Relaxed structures: InAu2Bi

One point defect at a time was put into InAu2Bi: In vacancy; Bi vacancy; Au interstitial. The perfect cell has 24 atoms. Its lattice was held, and the atoms relaxed.

InAu2Bi (Pm), relaxed in r2SCAN:
{"group": "Pm", "cell": {"a": 4.108, "b": 4.109, "c": 5.725, "beta": 107.49}, "sites": [["Au", "1a", 0.7886, 0, 0.6341], ["Au", "1b", 0.0467, 0.5, 0.0042], ["Bi", "1a", 0.5802, 0, 0.1101], ["In", "1b", 0.2544, 0.5, 0.5333]]}

InAu2Bi (Pm), relaxed in r2SCAN+rVV10:
{"group": "Pm", "cell": {"a": 4.035, "b": 4.12, "c": 5.714, "beta": 108.33}, "sites": [["Au", "1a", 0.032, 0, 0.0034], ["Au", "1b", 0.8026, 0.5, 0.6342], ["Bi", "1b", 0.5727, 0.5, 0.1099], ["In", "1a", 0.2626, 0, 0.5342]]}

A neutral In vacancy in InAu2Bi (Pm), 24-atom cell, relaxed in r2SCAN:
23
Lattice="0 8.217 0 6.0332 -4.1085 5.2328 6.2812 -4.1085 -5.7043" pbc="T T T"
Au 6.045 -1.968 -3.799
Au 6.045 1.968 -3.799
In 8.262 0 -3.259
In 4.245 4.109 -3.192
In 4.109 0 -2.973
Bi 10.231 -6.023 -1.117
Bi 10.231 -2.194 -1.117
Bi 6.342 -2.137 -0.971
Bi 6.342 2.137 -0.971
Au 12.199 0 -0.499
Bi 2.11 1.901 -0.481
Bi 2.11 6.316 -0.481
Au 4.228 4.109 -0.378
Au 8.377 0 -0.294
Au 4.434 0 -0.171
Au 0.184 4.109 -0.121
Au 8.312 -4.109 0.028
Au 4.136 -2.194 1.754
Au 4.136 2.194 1.754
Au 8.082 -1.918 1.871
Au 8.082 1.918 1.871
In 5.987 0 2.301
In 6.184 -4.109 2.353

A neutral In vacancy in InAu2Bi (Pm), 24-atom cell, relaxed in PBEsol:
23
Lattice="0 8.3077 0 5.9691 -4.1538 5.2781 5.9923 -4.1538 -5.4976" pbc="T T T"
Au 5.849 -1.979 -3.646
Au 5.849 1.979 -3.646
In 8.013 0 -3.07
In 4.082 4.154 -3.025
In 3.966 0 -2.859
Bi 9.891 -6.087 -0.904
Bi 9.891 -2.221 -0.904
Bi 6.118 -2.198 -0.821
Bi 6.118 2.198 -0.821
Bi 2.019 1.875 -0.429
Bi 2.019 6.433 -0.429
Au 11.716 0 -0.201
Au 3.947 4.154 -0.234
Au 4.301 0 -0.06
Au 8.045 0 -0.104
Au 0.148 4.154 -0.124
Au 8.019 -4.154 0.209
Au 4.158 -2.185 1.77
Au 4.158 2.185 1.77
Au 7.974 -1.955 1.978
Au 7.974 1.955 1.978
In 5.939 0 2.366
In 6.069 -4.154 2.482

A neutral Bi vacancy in InAu2Bi (Pm), 24-atom cell, relaxed in r2SCAN:
23
Lattice="0 8.217 0 6.0332 -4.1085 5.2328 6.2812 -4.1085 -5.7043" pbc="T T T"
Au 6.158 2.054 -3.816
Au 6.147 -2.054 -3.682
In 8.131 -4.037 -3.103
In 8.131 -0.071 -3.103
In 4.23 -0.102 -2.974
In 4.23 4.211 -2.974
Bi 10.379 -6.163 -1.077
Bi 10.274 -2.054 -0.94
Bi 6.26 2.054 -0.926
Bi 2.146 2.054 -0.692
Bi 2.18 6.163 -0.61
Au 8.359 -4.14 -0.235
Au 8.359 0.032 -0.235
Au 4.326 0.002 -0.147
Au 4.326 4.107 -0.147
Au 8.233 -2.054 1.679
Au 3.89 -2.054 1.81
Au 8.009 2.054 1.759
Au 3.914 2.054 1.897
In 6.103 -3.998 2.14
In 6.103 -0.111 2.14
Au 6.173 -4.086 5.04
Au 6.173 -0.023 5.04

A neutral Bi vacancy in InAu2Bi (Pm), 24-atom cell, relaxed in PBEsol:
23
Lattice="0 8.3077 0 5.9691 -4.1538 5.2781 5.9923 -4.1538 -5.4976" pbc="T T T"
Au 5.991 2.077 -3.667
Au 5.992 -2.077 -3.57
In 7.904 -4.079 -2.93
In 4.105 -0.089 -2.858
In 7.904 -0.075 -2.93
In 4.105 4.242 -2.858
Bi 9.977 -6.231 -0.779
Bi 6.013 2.077 -0.79
Bi 9.933 -2.077 -0.731
Bi 2.054 2.077 -0.621
Bi 2.082 6.231 -0.588
Au 7.948 -4.14 -0.08
Au 7.948 -0.014 -0.08
Au 4.135 -0.026 -0.021
Au 4.135 4.18 -0.021
Au 8.138 -2.077 1.812
Au 7.945 2.077 1.838
Au 3.849 -2.077 1.883
Au 3.991 2.077 1.907
In 6.005 -4.043 2.264
In 6.005 -0.111 2.264
Au 6.021 -4.131 5.139
Au 6.021 -0.023 5.139

A neutral Au interstitial in InAu2Bi (Pm), 24-atom cell, relaxed in r2SCAN:
25
Lattice="0 8.217 0 6.0332 -4.1085 5.2328 6.2812 -4.1085 -5.7043" pbc="T T T"
Au 5.837 -2.054 -3.656
Au 5.68 2.054 -3.689
Au 8.564 -2.054 -3.334
In 8.042 -4.634 -3.186
In 8.042 0.526 -3.186
In 3.969 -0.102 -2.993
In 3.969 4.211 -2.993
Bi 10.325 -2.054 -1.025
Bi 10.326 -6.163 -0.913
Bi 6.286 -2.054 -0.815
Bi 6.234 2.054 -0.811
Bi 2.232 2.054 -0.588
Bi 2.128 6.163 -0.644
Au 8.334 -4.125 -0.333
Au 8.334 0.017 -0.333
Au 4.232 -0.045 -0.152
Au 4.232 4.153 -0.152
Au 0.168 0.009 0.069
Au 0.168 4.1 0.069
Au 8.236 -2.054 1.677
Au 4.918 2.054 1.795
Au 7.905 2.054 1.761
Au 4.09 -2.054 1.872
In 6.202 -3.841 2.477
In 6.202 -0.267 2.477

A neutral Au interstitial in InAu2Bi (Pm), 24-atom cell, relaxed in PBEsol:
25
Lattice="0 8.3077 0 5.9691 -4.1538 5.2781 5.9923 -4.1538 -5.4976" pbc="T T T"
Au 6.066 -4.157 -5.35
Au 6.066 0.003 -5.35
Au 5.215 -2.077 -3.518
Au 5.798 2.077 -3.484
In 8.123 -4.684 -3.105
In 8.123 0.53 -3.105
Au 7.839 -2.077 -2.929
In 3.851 0.208 -2.811
In 3.851 3.945 -2.811
Bi 9.988 -6.231 -0.798
Bi 9.994 -2.077 -0.763
Bi 5.979 -2.077 -0.696
Bi 2.031 6.231 -0.663
Bi 6.061 2.077 -0.601
Bi 1.986 2.077 -0.525
Au 8.035 -4.141 -0.205
Au 8.035 -0.013 -0.205
Au 3.968 0 0.014
Au 3.968 4.153 0.014
Au 7.833 -2.077 1.778
Au 8.159 2.077 1.782
Au 4.476 -2.077 1.873
Au 4.464 2.077 1.86
In 6.182 -4.208 2.556
In 6.182 0.054 2.556

A neutral Au interstitial in InAu2Bi (Pm), 24-atom cell, relaxed in r2SCAN+rVV10:
25
Lattice="0 8.2393 0 5.9831 -4.1197 5.2564 6.1159 -4.1197 -5.5995" pbc="T T T"
Au 5.683 -2.06 -3.584
Au 5.553 2.06 -3.606
Au 8.374 -2.06 -3.193
In 7.906 -4.645 -3.121
In 7.906 0.526 -3.121
In 3.885 -0.096 -2.893
In 3.885 4.215 -2.893
Bi 10.136 -2.06 -0.911
Bi 10.112 -6.179 -0.802
Bi 6.105 2.06 -0.763
Bi 6.148 -2.06 -0.746
Bi 2.15 2.06 -0.564
Bi 2.067 6.179 -0.634
Au 8.147 -4.131 -0.262
Au 8.147 0.012 -0.262
Au 4.116 -0.028 -0.057
Au 4.116 4.148 -0.057
Au 0.132 0.007 0.077
Au 0.132 4.113 0.077
Au 8.18 -2.06 1.729
Au 4.881 2.06 1.844
Au 7.832 2.06 1.8
Au 4.1 -2.06 1.899
In 6.16 -3.858 2.51
In 6.16 -0.261 2.51
